Relaxed structures: Nb2Si3C5

One point defect at a time was put into Nb2Si3C5: C vacancy (site 2 of 3); Si vacancy (site 1 of 2); Si vacancy (site 2 of 2). The perfect cell has 30 atoms. Its lattice was held, and the atoms relaxed.

Nb2Si3C5 (Cm), relaxed in r2SCAN:
{"group": "Cm", "cell": {"a": 5.642, "b": 16.086, "c": 3.16, "beta": 124.06}, "sites": [["C", "2a", 0.4871, 0.5, 0.9871], ["C", "4b", 0.0403, 0.4003, 0.0399], ["C", "4b", 0.4725, 0.289, 0.9732], ["Nb", "4b", 0.241, 0.1045, 0.2401], ["Si", "2a", 0.263, 0.5, 0.2629], ["Si", "4b", 0.2462, 0.299, 0.2467]]}

Nb2Si3C5 (Cm), relaxed in PBEsol:
{"group": "Cm", "cell": {"a": 5.64, "b": 15.992, "c": 3.149, "beta": 123.93}, "sites": [["C", "2a", 0.4856, 0.5, 0.9854], ["C", "4b", 0.0373, 0.4001, 0.0367], ["C", "4b", 0.4744, 0.2899, 0.9753], ["Nb", "4b", 0.2432, 0.104, 0.2424], ["Si", "2a", 0.26, 0.5, 0.2598], ["Si", "4b", 0.2473, 0.2986, 0.248]]}

Nb2Si3C5 (Cm), relaxed in r2SCAN+rVV10:
{"group": "Cm", "cell": {"a": 5.635, "b": 16.06, "c": 3.155, "beta": 124.05}, "sites": [["C", "2a", 0.4874, 0.5, 0.9875], ["C", "4b", 0.0404, 0.4005, 0.0401], ["C", "4b", 0.4721, 0.289, 0.9727], ["Nb", "4b", 0.2412, 0.1046, 0.2405], ["Si", "2a", 0.263, 0.5, 0.263], ["Si", "4b", 0.2461, 0.299, 0.2465]]}

A neutral C vacancy (site 2 of 3) in Nb2Si3C5 (Cm), 30-atom cell, relaxed in r2SCAN:
29
Lattice="-3.1596 0 -4.6744 -6.3191 0 4.6744 1.5798 8.0431 2.3372" pbc="T T T"
Nb -3.081 1.412 -3.584
C -4.704 1.62 -2.212
C -1.574 1.589 -2.114
Si -4.688 0 -1.22
Si -4.736 3.245 -1.2
Si -1.578 3.272 -1.19
Nb -1.501 6.631 -1.247
Si -7.867 0 -0.961
Si -1.59 0 -1.019
C -6.177 0 -0.115
C -3.226 0 -0.06
C -6.328 3.379 -0.129
C -3.17 3.356 -0.11
C -3.124 6.423 0.125
C 0.006 6.454 0.223
Nb -6.38 1.656 1.09
Si -3.156 4.798 1.138
Si 0.002 4.771 1.147
Nb -3.173 1.647 1.178
Si -6.359 4.823 1.158
C -7.918 4.725 2.229
C -4.748 4.664 2.208
C -1.59 4.687 2.227
C -4.787 1.576 2.518
Nb -4.8 6.387 3.427
Si -4.78 3.22 3.495
Nb -1.593 6.396 3.515
C -6.338 3.318 4.566
C -3.207 6.467 4.855

A neutral C vacancy (site 2 of 3) in Nb2Si3C5 (Cm), 30-atom cell, relaxed in PBEsol:
29
Lattice="-3.1486 0 -4.6799 -6.2972 0 4.6799 1.5743 7.996 2.3399" pbc="T T T"
Nb -3.094 1.404 -3.595
C -4.681 1.617 -2.226
C -1.583 1.587 -2.138
Nb -1.52 6.592 -1.255
Si -4.685 0 -1.229
Si -4.717 3.227 -1.192
Si -1.57 3.254 -1.184
Si -7.858 0 -0.985
Si -1.577 0 -1.027
C -6.175 0 -0.114
C -3.219 0 -0.076
C -6.301 3.343 -0.115
C -3.155 3.328 -0.104
C -3.107 6.379 0.114
C -0.009 6.409 0.202
Nb -6.346 1.634 1.116
Si -3.143 4.769 1.148
Nb -3.155 1.627 1.169
Si 0.004 4.742 1.156
Si -6.326 4.791 1.164
C -7.881 4.718 2.248
C -4.727 4.653 2.225
C -1.58 4.668 2.236
C -4.766 1.569 2.514
Si -4.752 3.205 3.504
Nb -4.772 6.362 3.456
Nb -1.58 6.369 3.509
C -6.307 3.278 4.588
C -3.191 6.427 4.854

A neutral Si vacancy (site 1 of 2) in Nb2Si3C5 (Cm), 30-atom cell, relaxed in r2SCAN:
29
Lattice="-3.1596 0 -4.6744 -6.3191 0 4.6744 1.5798 8.0431 2.3372" pbc="T T T"
Nb -3.134 1.734 -3.506
C -4.78 1.659 -2.171
C -1.526 1.762 -2.187
Si -4.752 0.006 -1.167
Si -1.557 0.138 -1.185
Nb -1.61 6.43 -1.183
Si -4.75 3.277 -1.139
Si -1.505 3.329 -1.129
C -3.156 0.06 -0.131
C -6.362 3.266 -0.089
C -3.125 3.396 -0.11
C -3.21 6.426 0.184
Nb -6.308 1.553 1.118
Nb -3.179 1.682 1.139
Si -6.326 4.725 1.147
Si -3.172 4.795 1.175
Si -6.334 7.949 1.212
C -4.753 4.523 2.158
C -4.72 7.919 2.245
C -1.823 4.756 2.444
C -4.725 1.466 2.477
C -7.586 4.808 2.469
Si -4.75 3.134 3.456
Nb -4.809 6.211 3.507
Nb -1.6 6.404 3.461
C -6.253 3.163 4.522
C -6.336 0.048 4.57
C -6.302 6.804 4.616
C -3.201 6.379 4.83

A neutral Si vacancy (site 1 of 2) in Nb2Si3C5 (Cm), 30-atom cell, relaxed in PBEsol:
29
Lattice="-3.1486 0 -4.6799 -6.2972 0 4.6799 1.5743 7.996 2.3399" pbc="T T T"
Nb -3.113 1.718 -3.508
C -4.75 1.649 -2.18
C -1.518 1.78 -2.189
Si -4.746 0.006 -1.171
Si -1.568 0.162 -1.182
Nb -1.639 6.413 -1.198
Si -4.705 3.262 -1.142
Si -1.474 3.326 -1.113
C -3.158 0.083 -0.123
C -6.312 3.207 -0.092
C -3.091 3.374 -0.105
C -3.224 6.389 0.177
Nb -6.302 1.511 1.128
Si -6.286 4.671 1.131
Nb -3.161 1.683 1.156
Si -3.144 4.772 1.18
Si -6.321 7.875 1.209
C -4.72 4.479 2.155
C -4.716 7.84 2.247
C -1.787 4.747 2.45
C -4.714 1.439 2.466
C -7.518 4.799 2.479
Si -4.712 3.098 3.458
Nb -4.839 6.149 3.509
Nb -1.626 6.397 3.48
C -6.199 3.17 4.548
C -6.322 0.061 4.567
C -6.327 6.795 4.615
C -3.228 6.315 4.819

A neutral Si vacancy (site 2 of 2) in Nb2Si3C5 (Cm), 30-atom cell, relaxed in r2SCAN:
29
Lattice="-3.1596 0 -4.6744 -6.3191 0 4.6744 1.5798 8.0431 2.3372" pbc="T T T"
Nb -3.15 1.633 -3.503
C -4.756 1.593 -2.145
Si -7.899 0 -1.163
Si -4.735 3.245 -1.189
Si -1.565 3.307 -1.193
Nb -1.57 6.41 -1.165
Si -4.755 0 -1.117
C -6.333 0 -0.124
C -6.316 3.37 -0.117
C -3.15 3.389 -0.131
C -9.221 0 0.103
C -3.39 0 0.134
C -3.177 6.45 0.192
Nb -6.348 1.633 1.144
Si 0.015 4.736 1.144
Si -3.155 4.798 1.148
Nb -3.167 1.66 1.154
Si -6.326 4.8 1.156
C -7.893 4.741 2.222
C -4.736 4.674 2.22
C -1.57 4.654 2.206
C -7.879 1.863 2.34
C -4.747 1.617 2.492
Si -4.746 3.243 3.493
Nb -4.768 6.41 3.481
Nb -1.587 6.383 3.491
C -6.313 3.302 4.559
C -6.299 6.18 4.677
C -3.167 6.426 4.83

A neutral Si vacancy (site 2 of 2) in Nb2Si3C5 (Cm), 30-atom cell, relaxed in PBEsol:
29
Lattice="-3.1486 0 -4.6799 -6.2972 0 4.6799 1.5743 7.996 2.3399" pbc="T T T"
Nb -3.144 1.623 -3.506
C -4.742 1.588 -2.153
Si -4.718 3.226 -1.183
Si -1.559 3.289 -1.182
Nb -1.57 6.373 -1.166
Si -4.73 0 -1.124
C -6.31 0 -0.128
C -6.295 3.341 -0.111
C -3.138 3.363 -0.123
C -9.195 0 0.093
C -3.355 0 0.124
C -3.168 6.408 0.187
Nb -6.329 1.619 1.139
Nb -3.154 1.652 1.159
Si 0.016 4.707 1.158
Si -6.304 4.771 1.16
Si -3.144 4.77 1.157
C -1.564 4.633 2.217
C -7.863 4.719 2.233
C -4.721 4.655 2.229
C -7.854 1.851 2.343
C -4.734 1.611 2.482
Si -4.724 0 3.499
Si -4.73 3.225 3.5
Nb -1.58 6.344 3.499
Nb -4.755 6.377 3.479
C -6.288 3.277 4.573
C -6.28 6.145 4.683
C -3.16 6.385 4.822

A neutral Si vacancy (site 2 of 2) in Nb2Si3C5 (Cm), 30-atom cell, relaxed in r2SCAN+rVV10:
29
Lattice="-3.1553 0 -4.6693 -6.3105 0 4.6693 1.5776 8.03 2.3346" pbc="T T T"
Nb -3.148 1.63 -3.499
C -4.751 1.59 -2.141
Si -7.891 0 -1.164
Si -4.73 3.239 -1.187
Si -1.563 3.3 -1.19
Nb -1.571 6.4 -1.164
Si -4.745 0 -1.114
C -6.325 0 -0.123
C -6.308 3.364 -0.116
C -3.147 3.386 -0.132
C -9.22 0 0.094
C -3.371 0 0.126
C -3.173 6.44 0.193
Nb -6.339 1.63 1.144
Si 0.015 4.73 1.145
Si -3.152 4.791 1.148
Nb -3.159 1.659 1.15
Si -6.317 4.792 1.155
C -1.569 4.644 2.203
C -7.882 4.733 2.221
C -4.731 4.666 2.219
C -7.869 1.853 2.342
C -4.738 1.614 2.488
Si -4.739 3.238 3.489
Nb -4.761 6.4 3.478
Nb -1.582 6.371 3.485
C -6.304 3.297 4.556
C -6.291 6.177 4.677
C -3.16 6.416 4.823
